Relaxed structures: Rb4Pd3Ni3S8

One point defect at a time was put into Rb4Pd3Ni3S8: Pd vacancy (site 2 of 3); Ni-on-Pd antisite (site 3 of 3); S interstitial. The perfect cell has 36 atoms. Its lattice was held, and the atoms relaxed.

Rb4Pd3Ni3S8 (C2), relaxed in PBE:
{"group": "C2", "cell": {"a": 5.94, "b": 27.847, "c": 6.103, "beta": 117.97}, "sites": [["Ni", "2a", 0, 0.2494, 0], ["Ni", "2b", 0, 0.0005, 0.5], ["Ni", "2b", 0, 0.4996, 0.5], ["Pd", "2a", 0, 0.0001, 0], ["Pd", "2a", 0, 0.7503, 0], ["Pd", "2b", 0, 0.2498, 0.5], ["Rb", "2a", 0, 0.4221, 0], ["Rb", "2a", 0, 0.5783, 0], ["Rb", "2b", 0, 0.671, 0.5], ["Rb", "2b", 0, 0.8297, 0.5], ["S", "4c", 0.1509, 0.3037, 0.8383], ["S", "4c", 0.1572, 0.1958, 0.8388], ["S", "4c", 0.1749, 0.9483, 0.3508], ["S", "4c", 0.1811, 0.0519, 0.3514]]}

Rb4Pd3Ni3S8 (C2), relaxed in r2SCAN+rVV10:
{"group": "C2", "cell": {"a": 5.85, "b": 26.626, "c": 5.995, "beta": 118.02}, "sites": [["Ni", "2a", 0, 0.2493, 0], ["Ni", "2b", 0, 0.0006, 0.5], ["Ni", "2b", 0, 0.5, 0.5], ["Pd", "2a", 0, 0.0004, 0], ["Pd", "2a", 0, 0.7498, 0], ["Pd", "2b", 0, 0.2494, 0.5], ["Rb", "2a", 0, 0.4214, 0], ["Rb", "2a", 0, 0.58, 0], ["Rb", "2b", 0, 0.6696, 0.5], ["Rb", "2b", 0, 0.8308, 0.5], ["S", "4c", 0.1524, 0.3063, 0.8382], ["S", "4c", 0.1567, 0.1925, 0.8389], ["S", "4c", 0.176, 0.9458, 0.3508], ["S", "4c", 0.1801, 0.0548, 0.3515]]}

A neutral Ni-on-Pd antisite (site 3 of 3) in Rb4Pd3Ni3S8 (C2), 36-atom cell, relaxed in r2SCAN:
36
Lattice="5.8782 0 0.06 -2.8862 0 5.3006 0 -27.2768 0" pbc="T T T"
Rb 2.939 -25.122 0.03
Ni 0 -20.478 0
Pd 2.939 -20.459 0.03
Rb 0 -15.778 0
Pd 2.939 -13.611 0.03
Rb 0 -11.447 0
Ni 0 -6.809 0
Ni 2.939 -6.827 0.03
Rb 2.939 -2.192 0.03
Pd 0 -0.019 0
S 1.45 -8.265 0.809
S 1.477 -5.371 0.809
S 4.489 -21.981 0.905
S 4.519 -18.963 0.909
S 0.047 -25.849 1.872
S 2.958 -15.06 1.9
S 2.985 -12.165 1.902
S 0.019 -1.467 1.871
Rb 1.496 -22.658 2.68
Pd -1.443 -20.472 2.65
Rb 1.496 -18.253 2.68
Ni -1.443 -13.622 2.65
Ni 1.496 -13.604 2.68
Rb -1.443 -8.978 2.65
Pd 1.496 -6.818 2.68
Rb -1.443 -4.642 2.65
Ni -1.443 -0.01 2.65
Ni 1.496 -0.029 2.68
S 2.945 -25.849 3.488
S 0.034 -15.06 3.461
S 0.007 -12.165 3.458
S 2.973 -1.467 3.49
S -1.497 -21.981 4.456
S -1.528 -18.963 4.451
S 1.542 -8.265 4.552
S 1.515 -5.371 4.551

A neutral Ni-on-Pd antisite (site 3 of 3) in Rb4Pd3Ni3S8 (C2), 36-atom cell, relaxed in PBE:
36
Lattice="5.9401 0 0.0604 -2.9169 0 5.3608 0 -27.8472 0" pbc="T T T"
Rb 2.97 -25.686 0.03
Ni 0 -20.903 0
Pd 2.97 -20.878 0.03
Rb 0 -16.082 0
Pd 2.97 -13.904 0.03
Rb 0 -11.731 0
Ni 2.97 -6.971 0.03
Ni 0 -6.946 0
Rb 2.97 -2.201 0.03
Pd 0 -0.018 0
S 1.461 -8.401 0.817
S 1.496 -5.516 0.818
S 4.536 -22.397 0.915
S 4.572 -19.39 0.918
S 0.051 -26.423 1.894
S 2.986 -15.348 1.922
S 3.021 -12.462 1.924
S 0.015 -1.461 1.892
Rb 1.512 -23.09 2.711
Pd -1.458 -20.893 2.68
Rb 1.512 -18.667 2.711
Ni -1.458 -13.918 2.68
Ni 1.512 -13.893 2.711
Rb -1.458 -9.132 2.68
Pd 1.512 -6.959 2.711
Rb -1.458 -4.772 2.68
Ni -1.458 -0.005 2.68
Ni 1.512 -0.032 2.711
S 2.972 -26.423 3.527
S 0.037 -15.348 3.499
S 0.003 -12.462 3.497
S 3.008 -1.461 3.529
S -1.513 -22.397 4.506
S -1.549 -19.39 4.503
S 1.562 -8.401 4.604
S 1.527 -5.516 4.603

A neutral Ni-on-Pd antisite (site 3 of 3) in Rb4Pd3Ni3S8 (C2), 36-atom cell, relaxed in r2SCAN+rVV10:
36
Lattice="5.8499 0 0.0607 -2.8714 0 5.2632 0 -26.6263 0" pbc="T T T"
Rb 2.925 -24.516 0.03
Ni 0 -19.993 0
Pd 2.925 -19.978 0.03
Rb 0 -15.394 0
Pd 2.925 -13.285 0.03
Rb 0 -11.174 0
Ni 2.925 -6.663 0.03
Ni 0 -6.648 0
Rb 2.925 -2.14 0.03
Pd 0 -0.016 0
S 1.446 -8.107 0.803
S 1.467 -5.204 0.803
S 4.47 -21.503 0.899
S 4.494 -18.475 0.903
S 0.045 -25.192 1.86
S 2.947 -14.738 1.888
S 2.969 -11.834 1.89
S 0.022 -1.469 1.858
Pd -1.436 -19.989 2.632
Ni -1.436 -13.294 2.632
Rb -1.436 -8.768 2.632
Rb -1.436 -4.532 2.632
Ni -1.436 -0.009 2.632
Rb 1.489 -22.122 2.662
Rb 1.489 -17.811 2.662
Ni 1.489 -13.279 2.662
Pd 1.489 -6.655 2.662
Ni 1.489 -0.025 2.662
S 0.032 -14.738 3.436
S 0.01 -11.834 3.433
S 2.934 -25.192 3.464
S 2.957 -1.469 3.466
S -1.492 -21.503 4.425
S -1.516 -18.475 4.421
S 1.533 -8.107 4.521
S 1.512 -5.204 4.521
